Relaxed structures: Au2CuSn

Biaxial strain was applied to Au2CuSn in the (10-10) plane. Positive strain is tensile. Indices refer to the conventional cell of the ordered crystal (R3m). The atoms and the rest of the lattice relaxed, so that the only stress is the imposed one.

Au2CuSn (R3m), relaxed in SG4 (VASP):
{"group": "R3m", "cell": {"a": 4.294, "c": 13.808}, "sites": [["Au", "3a", 0, 0, 0.0006], ["Au", "3a", 0, 0, 0.2115], ["Cu", "3a", 0, 0, 0.5945], ["Sn", "3a", 0, 0, 0.7841]]}

Au2CuSn (R3m), relaxed in rev-vdW-DF2 (VASP):
{"group": "R3m", "cell": {"a": 4.318, "c": 14.19}, "sites": [["Au", "3a", 0, 0, 0.7896], ["Au", "3a", 0, 0, 0.9993], ["Cu", "3a", 0, 0, 0.4037], ["Sn", "3a", 0, 0, 0.2167]]}

Au2CuSn (R3m), relaxed in r2SCAN+D3(BJ)-ATM (our DFT code):
{"group": "R3m", "cell": {"a": 4.294, "c": 14.061}, "sites": [["Au", "3a", 0, 0, 0.7913], ["Au", "3a", 0, 0, 0], ["Cu", "3a", 0, 0, 0.4023], ["Sn", "3a", 0, 0, 0.2157]]}

Au2CuSn (R3m), relaxed in vdW-DF-cx (SIESTA):
{"group": "R3m", "cell": {"a": 4.342, "c": 13.959}, "sites": [["Au", "3a", 0, 0, 0.7834], ["Au", "3a", 0, 0, 0.9985], ["Cu", "3a", 0, 0, 0.4097], ["Sn", "3a", 0, 0, 0.2177]]}

Au2CuSn (R3m), -0.5% biaxial strain in the (10-10) plane, relaxed in r2SCAN (our DFT code):
{"group": "Cm", "cell": {"a": 7.524, "b": 4.289, "c": 5.324, "beta": 118.51}, "sites": [["Au", "2a", 0.2088, 0, 0.626], ["Au", "2a", 0.4985, 0.5, 0.9984], ["Cu", "2a", 0.0971, 0.5, 0.793], ["Sn", "2a", 0.2863, 0.5, 0.3547]]}

Au2CuSn (R3m), -0.5% biaxial strain in the (10-10) plane, relaxed in PBEsol (our DFT code):
{"group": "Cm", "cell": {"a": 7.477, "b": 4.264, "c": 5.267, "beta": 118.6}, "sites": [["Au", "2a", 0.0008, 0, 0.9994], ["Au", "2a", 0.2891, 0.5, 0.3681], ["Cu", "2a", 0.4048, 0, 0.2124], ["Sn", "2a", 0.2146, 0, 0.648]]}

Au2CuSn (R3m), -0.5% biaxial strain in the (10-10) plane, relaxed in SG4 (VASP):
{"group": "Cm", "cell": {"a": 7.5, "b": 4.274, "c": 5.23, "beta": 118.99}, "sites": [["Au", "2a", 0.212, 0, 0.6354], ["Au", "2a", 0.4996, 0.5, 0.0018], ["Cu", "2a", 0.0932, 0.5, 0.7817], ["Sn", "2a", 0.2859, 0.5, 0.3532]]}

Au2CuSn (R3m), -0.5% biaxial strain in the (10-10) plane, relaxed in HSE06 (our DFT code):
{"group": "Cm", "cell": {"a": 7.736, "b": 4.388, "c": 5.385, "beta": 123.31}, "sites": [["Au", "2a", 0.0069, 0, 0.9972], ["Au", "2a", 0.2076, 0, 0.6312], ["Cu", "2a", 0.096, 0.5, 0.7801], ["Sn", "2a", 0.2802, 0.5, 0.3637]]}

Au2CuSn (R3m), -0.5% biaxial strain in the (10-10) plane, relaxed in vdW-DF-cx (SIESTA):
{"group": "Cm", "cell": {"a": 7.578, "b": 4.321, "c": 5.281, "beta": 118.82}, "sites": [["Au", "2a", 0.2832, 0.5, 0.3495], ["Au", "2a", 0.4992, 0.5, 0.9952], ["Cu", "2a", 0.411, 0, 0.2303], ["Sn", "2a", 0.216, 0, 0.6529]]}

Au2CuSn (R3m), -1% biaxial strain in the (10-10) plane, relaxed in r2SCAN (our DFT code):
{"group": "Cm", "cell": {"a": 7.598, "b": 4.267, "c": 5.347, "beta": 119.49}, "sites": [["Au", "2a", 0.209, 0, 0.6262], ["Au", "2a", 0.4975, 0.5, 0.9981], ["Cu", "2a", 0.0963, 0.5, 0.792], ["Sn", "2a", 0.2879, 0.5, 0.3557]]}

Au2CuSn (R3m), -1% biaxial strain in the (10-10) plane, relaxed in PBEsol (our DFT code):
{"group": "Cm", "cell": {"a": 7.546, "b": 4.243, "c": 5.28, "beta": 119.39}, "sites": [["Au", "2a", 0.2112, 0, 0.6324], ["Au", "2a", 0.4981, 0.5, 0.0006], ["Cu", "2a", 0.0941, 0.5, 0.7863], ["Sn", "2a", 0.2873, 0.5, 0.3529]]}

Au2CuSn (R3m), -1% biaxial strain in the (10-10) plane, relaxed in SG4 (VASP):
{"group": "Cm", "cell": {"a": 7.574, "b": 4.253, "c": 5.247, "beta": 119.83}, "sites": [["Au", "2a", 0.2124, 0, 0.6359], ["Au", "2a", 0.4986, 0.5, 0.0019], ["Cu", "2a", 0.0919, 0.5, 0.7802], ["Sn", "2a", 0.2879, 0.5, 0.3542]]}

Au2CuSn (R3m), -1% biaxial strain in the (10-10) plane, relaxed in HSE06 (our DFT code):
{"group": "Cm", "cell": {"a": 7.778, "b": 4.366, "c": 5.382, "beta": 123.7}, "sites": [["Au", "2a", 0.0059, 0, 0.9981], ["Au", "2a", 0.2088, 0, 0.6334], ["Cu", "2a", 0.0943, 0.5, 0.7773], ["Sn", "2a", 0.2818, 0.5, 0.3633]]}

Au2CuSn (R3m), -1% biaxial strain in the (10-10) plane, relaxed in vdW-DF-cx (SIESTA):
{"group": "Cm", "cell": {"a": 7.652, "b": 4.3, "c": 5.28, "beta": 119.33}, "sites": [["Au", "2a", 0, 0, 0.9943], ["Au", "2a", 0.2821, 0.5, 0.3469], ["Cu", "2a", 0.4134, 0, 0.2339], ["Sn", "2a", 0.2137, 0, 0.6528]]}

Au2CuSn (R3m), -1.5% biaxial strain in the (10-10) plane, relaxed in r2SCAN (our DFT code):
{"group": "Cm", "cell": {"a": 7.712, "b": 4.246, "c": 5.436, "beta": 121.74}, "sites": [["Au", "2a", 0.208, 0, 0.6258], ["Au", "2a", 0.4987, 0.5, 0.997], ["Cu", "2a", 0.0966, 0.5, 0.7909], ["Sn", "2a", 0.2874, 0.5, 0.3584]]}

Au2CuSn (R3m), -1.5% biaxial strain in the (10-10) plane, relaxed in PBEsol (our DFT code):
{"group": "Cm", "cell": {"a": 7.643, "b": 4.221, "c": 5.335, "beta": 121.01}, "sites": [["Au", "2a", 0.2111, 0, 0.6325], ["Au", "2a", 0.4977, 0.5, 0.0003], ["Cu", "2a", 0.0935, 0.5, 0.7848], ["Sn", "2a", 0.2884, 0.5, 0.3545]]}

Au2CuSn (R3m), -1.5% biaxial strain in the (10-10) plane, relaxed in SG4 (VASP):
{"group": "Cm", "cell": {"a": 7.655, "b": 4.231, "c": 5.278, "beta": 121.01}, "sites": [["Au", "2a", 0.2128, 0, 0.6368], ["Au", "2a", 0.4978, 0.5, 0.0021], ["Cu", "2a", 0.0906, 0.5, 0.7783], ["Sn", "2a", 0.2894, 0.5, 0.3548]]}

Au2CuSn (R3m), -1.5% biaxial strain in the (10-10) plane, relaxed in rev-vdW-DF2 (VASP):
{"group": "Cm", "cell": {"a": 7.693, "b": 4.253, "c": 5.403, "beta": 120.53}, "sites": [["Au", "2a", 0.2112, 0, 0.6327], ["Au", "2a", 0.4981, 0.5, 0.002], ["Cu", "2a", 0.0933, 0.5, 0.7848], ["Sn", "2a", 0.2882, 0.5, 0.3527]]}

Au2CuSn (R3m), -1.5% biaxial strain in the (10-10) plane, relaxed in r2SCAN+D3(BJ)-ATM (our DFT code):
{"group": "Cm", "cell": {"a": 7.677, "b": 4.23, "c": 5.403, "beta": 121.46}, "sites": [["Au", "2a", 0.2086, 0, 0.6267], ["Au", "2a", 0.4984, 0.5, 0.9986], ["Cu", "2a", 0.0957, 0.5, 0.7897], ["Sn", "2a", 0.288, 0.5, 0.3572]]}

Au2CuSn (R3m), -1.5% biaxial strain in the (10-10) plane, relaxed in HSE06 (our DFT code):
{"group": "Cm", "cell": {"a": 7.831, "b": 4.344, "c": 5.395, "beta": 124.41}, "sites": [["Au", "2a", 0.006, 0, 0.9987], ["Au", "2a", 0.2094, 0, 0.6356], ["Cu", "2a", 0.093, 0.5, 0.775], ["Sn", "2a", 0.2823, 0.5, 0.3628]]}

Au2CuSn (R3m), -1.5% biaxial strain in the (10-10) plane, relaxed in vdW-DF-cx (SIESTA):
{"group": "Cm", "cell": {"a": 7.726, "b": 4.278, "c": 5.282, "beta": 119.98}, "sites": [["Au", "2a", 0.0004, 0, 0.9931], ["Au", "2a", 0.2815, 0.5, 0.3452], ["Cu", "2a", 0.4157, 0, 0.237], ["Sn", "2a", 0.2117, 0, 0.6525]]}

Au2CuSn (R3m), -1.5% biaxial strain in the (10-10) plane, other dimensions held, relaxed in r2SCAN (our DFT code):
{"group": "Cm", "cell": {"a": 7.466, "b": 4.246, "c": 5.258, "beta": 118.25}, "sites": [["Au", "2a", 0.0015, 0, 0.9987], ["Au", "2a", 0.29, 0.5, 0.3716], ["Cu", "2a", 0.4045, 0, 0.2104], ["Sn", "2a", 0.2133, 0, 0.6472]]}

Au2CuSn (R3m), -1.5% biaxial strain in the (10-10) plane, other dimensions held, relaxed in PBEsol (our DFT code):
{"group": "Cm", "cell": {"a": 7.423, "b": 4.221, "c": 5.204, "beta": 118.39}, "sites": [["Au", "2a", 0.0007, 0, 0.9968], ["Au", "2a", 0.2881, 0.5, 0.3658], ["Cu", "2a", 0.4064, 0, 0.2158], ["Sn", "2a", 0.2141, 0, 0.6495]]}

Au2CuSn (R3m), -1.5% biaxial strain in the (10-10) plane, other dimensions held, relaxed in SG4 (VASP):
{"group": "Cm", "cell": {"a": 7.44, "b": 4.231, "c": 5.164, "beta": 118.7}, "sites": [["Au", "2a", 0.0002, 0, 0.9955], ["Au", "2a", 0.2868, 0.5, 0.3619], ["Cu", "2a", 0.4085, 0, 0.222], ["Sn", "2a", 0.2138, 0, 0.6485]]}

Au2CuSn (R3m), -1.5% biaxial strain in the (10-10) plane, other dimensions held, relaxed in HSE06 (our DFT code):
{"group": "Cm", "cell": {"a": 7.639, "b": 4.344, "c": 5.141, "beta": 119.69}, "sites": [["Au", "2a", 0.0014, 0, 0.999], ["Au", "2a", 0.2873, 0.5, 0.3638], ["Cu", "2a", 0.4096, 0, 0.2253], ["Sn", "2a", 0.2109, 0, 0.6398]]}

Au2CuSn (R3m), -1.5% biaxial strain in the (10-10) plane, other dimensions held, relaxed in vdW-DF-cx (SIESTA):
{"group": "Cm", "cell": {"a": 7.522, "b": 4.278, "c": 5.222, "beta": 118.7}, "sites": [["Au", "2a", 0.2819, 0.5, 0.3467], ["Au", "2a", 0.4987, 0.5, 0.9921], ["Cu", "2a", 0.4129, 0, 0.2346], ["Sn", "2a", 0.2158, 0, 0.6544]]}
